Relaxed structures: W2TiSi2C5

One point defect at a time was put into W2TiSi2C5: Si vacancy (site 1 of 2); Si vacancy (site 2 of 2); W vacancy (site 1 of 2). The perfect cell has 40 atoms. Its lattice was held, and the atoms relaxed.

A neutral Si vacancy (site 1 of 2) in W2TiSi2C5 (P3m1), 40-atom cell, relaxed in r2SCAN:
{"group": "P3m1", "cell": {"a": 6.286, "c": 13.927}, "sites": [["C", "1a", 0, 0, 0.142], ["C", "1a", 0, 0, 0.7424], ["C", "1b", "1/3", "2/3", 0.5647], ["C", "1b", "1/3", "2/3", 0.9546], ["C", "1c", "2/3", "1/3", 0.3552], ["C", "3d", 0.0072, 0.5036, 0.7438], ["C", "3d", 0.1708, 0.3417, 0.3435], ["C", "3d", 0.334, 0.167, 0.5637], ["C", "3d", 0.3649, 0.1825, 0.9449], ["C", "3d", 0.5039, 0.0078, 0.1333], ["Si", "1a", 0, 0, 0.6046], ["Si", "3d", 0.0001, 0.5001, 0.6022], ["Si", "3d", 0.0006, 0.5003, 0.0009], ["Ti", "1c", "2/3", "1/3", 0.1962], ["Ti", "3d", 0.1642, 0.3283, 0.1907], ["W", "1b", "1/3", "2/3", 0.4111], ["W", "1b", "1/3", "2/3", 0.8069], ["W", "3d", 0.3233, 0.1617, 0.4084], ["W", "3d", 0.3353, 0.1676, 0.8086]]}

A neutral Si vacancy (site 1 of 2) in W2TiSi2C5 (P3m1), 40-atom cell, relaxed in PBEsol:
{"group": "P3m1", "cell": {"a": 6.253, "c": 13.917}, "sites": [["C", "1a", 0, 0, 0.1377], ["C", "1a", 0, 0, 0.7421], ["C", "1b", "1/3", "2/3", 0.5637], ["C", "1b", "1/3", "2/3", 0.9551], ["C", "1c", "2/3", "1/3", 0.3575], ["C", "3d", 0.0072, 0.5036, 0.7434], ["C", "3d", 0.1716, 0.3432, 0.3415], ["C", "3d", 0.3342, 0.1671, 0.5625], ["C", "3d", 0.3625, 0.1813, 0.9458], ["C", "3d", 0.5046, 0.0093, 0.1345], ["Si", "1a", 0, 0, 0.6039], ["Si", "3d", 0.0004, 0.5002, 0.6018], ["Si", "3d", 0.0008, 0.5004, 0.002], ["Ti", "1c", "2/3", "1/3", 0.1991], ["Ti", "3d", 0.1635, 0.3271, 0.1906], ["W", "1b", "1/3", "2/3", 0.4113], ["W", "1b", "1/3", "2/3", 0.8079], ["W", "3d", 0.3201, 0.16, 0.4086], ["W", "3d", 0.3354, 0.1677, 0.8092]]}

A neutral Si vacancy (site 2 of 2) in W2TiSi2C5 (P3m1), 40-atom cell, relaxed in r2SCAN:
{"group": "P3m1", "cell": {"a": 6.286, "c": 13.927}, "sites": [["C", "1a", 0, 0, 0.1374], ["C", "1a", 0, 0, 0.7661], ["C", "1b", "1/3", "2/3", 0.5562], ["C", "1b", "1/3", "2/3", 0.9572], ["C", "1c", "2/3", "1/3", 0.347], ["C", "3d", 0.0103, 0.5052, 0.7371], ["C", "3d", 0.1666, 0.3333, 0.349], ["C", "3d", 0.3339, 0.1669, 0.9562], ["C", "3d", 0.3674, 0.1837, 0.5504], ["C", "3d", 0.5002, 0.0004, 0.137], ["Si", "1a", 0, 0, 0.0021], ["Si", "3d", 0.0004, 0.5002, 0.002], ["Si", "3d", 0.0043, 0.5022, 0.5972], ["Ti", "1c", "2/3", "1/3", 0.1962], ["Ti", "3d", 0.1676, 0.3353, 0.1962], ["W", "1b", "1/3", "2/3", 0.4028], ["W", "1b", "1/3", "2/3", 0.8059], ["W", "3d", 0.3335, 0.1667, 0.4121], ["W", "3d", 0.3475, 0.1737, 0.8056]]}

A neutral Si vacancy (site 2 of 2) in W2TiSi2C5 (P3m1), 40-atom cell, relaxed in PBEsol:
{"group": "P3m1", "cell": {"a": 6.253, "c": 13.917}, "sites": [["C", "1a", 0, 0, 0.1373], ["C", "1a", 0, 0, 0.7662], ["C", "1b", "1/3", "2/3", 0.5551], ["C", "1b", "1/3", "2/3", 0.9575], ["C", "1c", "2/3", "1/3", 0.347], ["C", "3d", 0.0112, 0.5056, 0.737], ["C", "3d", 0.1667, 0.3334, 0.3478], ["C", "3d", 0.3338, 0.1669, 0.9559], ["C", "3d", 0.366, 0.183, 0.5503], ["C", "3d", 0.5004, 0.0008, 0.1372], ["Si", "1a", 0, 0, 0.0022], ["Si", "3d", 0.0004, 0.5002, 0.0022], ["Si", "3d", 0.0051, 0.5025, 0.5975], ["Ti", "1c", "2/3", "1/3", 0.1969], ["Ti", "3d", 0.1674, 0.3349, 0.1963], ["W", "1b", "1/3", "2/3", 0.4032], ["W", "1b", "1/3", "2/3", 0.8072], ["W", "3d", 0.3332, 0.1666, 0.4118], ["W", "3d", 0.3489, 0.1745, 0.8064]]}

A neutral W vacancy (site 1 of 2) in W2TiSi2C5 (P3m1), 40-atom cell, relaxed in r2SCAN:
{"group": "P3m1", "cell": {"a": 6.286, "c": 13.927}, "sites": [["C", "1a", 0, 0, 0.5998], ["C", "1a", 0, 0, 0.9495], ["C", "1b", "1/3", "2/3", 0.3489], ["C", "1c", "2/3", "1/3", 0.1379], ["C", "1c", "2/3", "1/3", 0.7275], ["C", "3d", 0.0029, 0.5015, 0.5562], ["C", "3d", 0.1667, 0.3334, 0.1352], ["C", "3d", 0.1808, 0.3616, 0.7452], ["C", "3d", 0.3346, 0.1673, 0.3473], ["C", "3d", 0.501, 0.002, 0.9563], ["Si", "1c", "2/3", "1/3", 0.0025], ["Si", "1c", "2/3", "1/3", 0.5901], ["Si", "3d", 0.1651, 0.3303, 0.9999], ["Si", "3d", 0.1694, 0.3388, 0.6034], ["Ti", "1b", "1/3", "2/3", 0.196], ["Ti", "3d", 0.332, 0.166, 0.1969], ["W", "1a", 0, 0, 0.792], ["W", "3d", 0.5059, 0.0119, 0.402], ["W", "3d", 0.511, 0.0221, 0.8068]]}

A neutral W vacancy (site 1 of 2) in W2TiSi2C5 (P3m1), 40-atom cell, relaxed in PBEsol:
{"group": "P3m1", "cell": {"a": 6.253, "c": 13.917}, "sites": [["C", "1a", 0, 0, 0.6018], ["C", "1a", 0, 0, 0.9489], ["C", "1b", "1/3", "2/3", 0.348], ["C", "1c", "2/3", "1/3", 0.1386], ["C", "1c", "2/3", "1/3", 0.7273], ["C", "3d", 0.0032, 0.5016, 0.5545], ["C", "3d", 0.1664, 0.3329, 0.1355], ["C", "3d", 0.1806, 0.3611, 0.7446], ["C", "3d", 0.3268, 0.1634, 0.3483], ["C", "3d", 0.501, 0.002, 0.9561], ["Si", "1c", "2/3", "1/3", 0.0029], ["Si", "1c", "2/3", "1/3", 0.5897], ["Si", "3d", 0.1651, 0.3302, 0.9999], ["Si", "3d", 0.1701, 0.3402, 0.6029], ["Ti", "1b", "1/3", "2/3", 0.1964], ["Ti", "3d", 0.3316, 0.1658, 0.1981], ["W", "1a", 0, 0, 0.7928], ["W", "3d", 0.5059, 0.0118, 0.4015], ["W", "3d", 0.5106, 0.0211, 0.807]]}
